Relaxed structures: InGa2P2As

In InGa2P2As, one As atom in 5 was replaced by Si, Se or Sn. All runs used one cell of 30 atoms, in which the atoms and the lattice relaxed.

InGa2P2As (Imm2), relaxed in PBEsol (VASP):
{"group": "Imm2", "cell": {"a": 3.977, "b": 3.994, "c": 17.072}, "sites": [["As", "2b", 0, 0.5, 0.7407], ["Ga", "2a", 0, 0, 0.0042], ["Ga", "2a", 0, 0, 0.6586], ["In", "2a", 0, 0, 0.3375], ["P", "2b", 0, 0.5, 0.0812], ["P", "2b", 0, 0.5, 0.4277]]}

Si substituting for As in InGa2P2As (Imm2), 1 in 5, relaxed in PBEsol (VASP):
30
Lattice="-4.0075 -7.8283 0 8.0081 -3.9106 0 -2.0003 5.8694 8.6228" pbc="T T T"
Ga 0 -7.828 0.092
Ga 3.994 -7.823 0.079
Ga 0.007 -3.915 0.079
Ga 4 -3.911 0.092
Ga 0 0 0.082
P -2.013 -7.836 1.39
P 2.011 -7.834 1.395
P -2.004 -3.914 1.39
P 1.99 -3.905 1.395
P 6.014 -3.903 1.39
Ga -1.994 -5.878 2.733
Ga 2 -5.869 2.728
Ga -2.014 -1.95 2.733
Ga 2.036 -1.956 2.769
Ga 5.972 -1.954 2.769
As 0.005 -5.919 4.143
As 3.996 -5.82 4.143
As -0.01 -1.967 4.124
Si 4.004 -1.955 4.086
As 0.01 1.967 4.124
In -4.007 -3.898 5.835
In 0 -3.931 5.835
In 4.003 -3.81 5.845
In 4.005 -0.101 5.845
In 0 0 5.834
P -2.004 -3.914 7.37
P 2 -3.916 7.37
P -2.003 -0.007 7.372
P 2.003 0.007 7.372
P -2 3.916 7.37

Se substituting for As in InGa2P2As (Imm2), 1 in 5, relaxed in PBEsol (VASP):
30
Lattice="-4.0384 -7.9373 0 8.0802 -3.9704 0 -2.0209 5.9539 8.5467" pbc="T T T"
Ga 0.005 -7.943 0.071
Ga 4.046 -7.942 0.098
Ga -0.005 -3.966 0.098
Ga 4.037 -3.965 0.071
Ga 0 0 0.081
P -2.012 -7.929 1.368
P 2.018 -7.927 1.375
P -2.019 -3.969 1.389
P 2.024 -3.981 1.375
P 6.054 -3.979 1.368
Ga -2.029 -5.955 2.712
Ga 2.021 -5.954 2.72
Ga -2.009 -1.983 2.712
Ga 1.945 -1.985 2.655
Ga 6.136 -1.986 2.655
As -0.005 -5.98 4.094
As 4.046 -5.927 4.094
As -0.002 -1.997 4.118
Se 4.04 -1.985 4.088
As 0.002 1.997 4.118
In -0.003 -3.997 5.774
In 4.042 -4.026 5.842
In -4.035 -3.941 5.774
In 0 0 5.772
In 4.039 0.056 5.842
P -2.019 -3.969 7.3
P 2.004 -3.962 7.316
P -2.002 0.013 7.318
P 2.002 -0.013 7.318
P -2.004 3.962 7.316

Sn substituting for As in InGa2P2As (Imm2), 1 in 5, relaxed in PBEsol (VASP):
30
Lattice="-4.0364 -7.8533 0 8.0654 -3.9227 0 -2.0145 5.888 8.69" pbc="T T T"
Ga 0.021 -7.876 0.102
Ga 4.031 -7.834 0.075
Ga -0.002 -3.942 0.075
Ga 4.008 -3.9 0.102
Ga 0 0 0.073
P -2.035 -7.839 1.371
P 2.055 -7.847 1.395
P -2.018 -3.927 1.398
P 1.974 -3.929 1.395
P 6.064 -3.937 1.371
Ga 1.902 -1.952 2.707
Ga 6.163 -1.97 2.707
Ga -1.977 -5.9 2.751
Ga 2.014 -5.888 2.756
Ga -2.06 -1.953 2.751
Sn 4.033 -1.961 4.098
As 0.02 -5.969 4.177
As 4.009 -5.807 4.177
As -0.07 -1.972 4.158
As 0.07 1.972 4.158
In -0.011 -3.953 5.852
In -4.025 -3.9 5.852
In 0 0 5.864
In 4.025 -3.907 6.023
In 4.041 -0.016 6.023
P -2.018 -3.927 7.413
P 1.962 -3.927 7.445
P -1.962 3.927 7.445
P -1.985 -0.033 7.455
P 1.985 0.033 7.455
